Relaxed structures: Sr2ZnTe2F2

In Sr2ZnTe2F2, one F atom in 8 (site 2 of 2) was replaced by O, Cl or Br. All runs used one cell of 28 atoms, in which the atoms and the lattice relaxed.

Sr2ZnTe2F2 (P-4m2), relaxed in optB88-vdW (CP2K):
{"group": "P-4m2", "cell": {"a": 4.27, "c": 9.383}, "sites": [["F", "1c", 0.5, 0.5, 0.5], ["F", "1d", 0, 0, 0.5], ["Sr", "2g", 0, 0.5, 0.3549], ["Te", "2g", 0, 0.5, 0.823], ["Zn", "1a", 0, 0, 0]]}

O substituting for F (site 2 of 2) in Sr2ZnTe2F2 (P-4m2), 1 in 8, spin-polarized, relaxed in r2SCAN (our DFT code):
{"group": "I-4m2", "cell": {"a": 8.427, "c": 19.157}, "sites": [["F", "2b", 0, 0, 0.5], ["F", "4f", 0, 0.5, 0.0031], ["F", "8g", 0.2428, 0.2428, 0.5], ["O", "2a", 0, 0, 0], ["Sr", "8i", 0, 0.2386, 0.9353], ["Sr", "8i", 0, 0.249, 0.4291], ["Te", "8i", 0, 0.2505, 0.6651], ["Te", "8i", 0, 0.2511, 0.1658], ["Zn", "2c", 0, 0.5, 0.25], ["Zn", "2d", 0, 0.5, 0.75], ["Zn", "4e", 0, 0, 0.2504]]}

O substituting for F (site 2 of 2) in Sr2ZnTe2F2 (P-4m2), 1 in 8, spin-polarized, relaxed in PBEsol (our DFT code):
{"group": "I-4m2", "cell": {"a": 8.342, "c": 18.952}, "sites": [["F", "2b", 0, 0, 0.5], ["F", "4f", 0, 0.5, 0.0033], ["F", "8g", 0.2429, 0.2429, 0.5], ["O", "2a", 0, 0, 0], ["Sr", "8i", 0, 0.2389, 0.935], ["Sr", "8i", 0, 0.2489, 0.4285], ["Te", "8i", 0, 0.2506, 0.6649], ["Te", "8i", 0, 0.2509, 0.1653], ["Zn", "2c", 0, 0.5, 0.25], ["Zn", "2d", 0, 0.5, 0.75], ["Zn", "4e", 0, 0, 0.2504]]}

Cl substituting for F (site 2 of 2) in Sr2ZnTe2F2 (P-4m2), 1 in 8, relaxed in r2SCAN (our DFT code):
{"group": "I-4m2", "cell": {"a": 8.561, "c": 18.917}, "sites": [["Cl", "2a", 0, 0, 0], ["F", "2b", 0, 0, 0.5], ["F", "4f", 0, 0.5, 0.5031], ["F", "8g", 0.2444, 0.2444, 0.5], ["Sr", "8i", 0, 0.2506, 0.4305], ["Sr", "8i", 0, 0.2686, 0.9194], ["Te", "8i", 0, 0.2453, 0.6671], ["Te", "8i", 0, 0.253, 0.1634], ["Zn", "2c", 0, 0.5, 0.25], ["Zn", "2d", 0, 0.5, 0.75], ["Zn", "4e", 0, 0, 0.2449]]}

Cl substituting for F (site 2 of 2) in Sr2ZnTe2F2 (P-4m2), 1 in 8, relaxed in PBEsol (our DFT code):
{"group": "I-4m2", "cell": {"a": 8.478, "c": 18.679}, "sites": [["Cl", "2a", 0, 0, 0], ["F", "2b", 0, 0, 0.5], ["F", "4f", 0, 0.5, 0.5035], ["F", "8g", 0.2446, 0.2446, 0.5], ["Sr", "8i", 0, 0.2507, 0.4302], ["Sr", "8i", 0, 0.2683, 0.9187], ["Te", "8i", 0, 0.2445, 0.6671], ["Te", "8i", 0, 0.2534, 0.1626], ["Zn", "2c", 0, 0.5, 0.25], ["Zn", "2d", 0, 0.5, 0.75], ["Zn", "4e", 0, 0, 0.2443]]}

Br substituting for F (site 2 of 2) in Sr2ZnTe2F2 (P-4m2), 1 in 8, relaxed in r2SCAN (our DFT code):
{"group": "I-4m2", "cell": {"a": 8.595, "c": 19.029}, "sites": [["Br", "2a", 0, 0, 0], ["F", "2b", 0, 0, 0.5], ["F", "4f", 0, 0.5, 0.5052], ["F", "8g", 0.2413, 0.2413, 0.5], ["Sr", "8i", 0, 0.2511, 0.4315], ["Sr", "8i", 0, 0.274, 0.9155], ["Te", "8i", 0, 0.2435, 0.6686], ["Te", "8i", 0, 0.2543, 0.1634], ["Zn", "2c", 0, 0.5, 0.25], ["Zn", "2d", 0, 0.5, 0.75], ["Zn", "4e", 0, 0, 0.243]]}

Br substituting for F (site 2 of 2) in Sr2ZnTe2F2 (P-4m2), 1 in 8, relaxed in PBEsol (our DFT code):
{"group": "I-4m2", "cell": {"a": 8.51, "c": 18.78}, "sites": [["Br", "2a", 0, 0, 0], ["F", "2b", 0, 0, 0.5], ["F", "4f", 0, 0.5, 0.5059], ["F", "8g", 0.2417, 0.2417, 0.5], ["Sr", "8i", 0, 0.2513, 0.4314], ["Sr", "8i", 0, 0.2737, 0.9145], ["Te", "8i", 0, 0.2423, 0.6687], ["Te", "8i", 0, 0.2548, 0.1625], ["Zn", "2c", 0, 0.5, 0.25], ["Zn", "2d", 0, 0.5, 0.75], ["Zn", "4e", 0, 0, 0.2422]]}

Br substituting for F (site 2 of 2) in Sr2ZnTe2F2 (P-4m2), 1 in 8, relaxed in optB88-vdW (CP2K):
{"group": "I-4m2", "cell": {"a": 8.646, "c": 19.081}, "sites": [["Br", "2a", 0, 0, 0], ["F", "2b", 0, 0, 0.5], ["F", "4f", 0, 0.5, 0.5053], ["F", "8g", 0.2433, 0.2433, 0.5], ["Sr", "8i", 0, 0.2518, 0.4309], ["Sr", "8i", 0, 0.2732, 0.9145], ["Te", "8i", 0, 0.2424, 0.6664], ["Te", "8i", 0, 0.2552, 0.161], ["Zn", "2c", 0, 0.5, 0.25], ["Zn", "2d", 0, 0.5, 0.75], ["Zn", "4e", 0, 0, 0.2419]]}
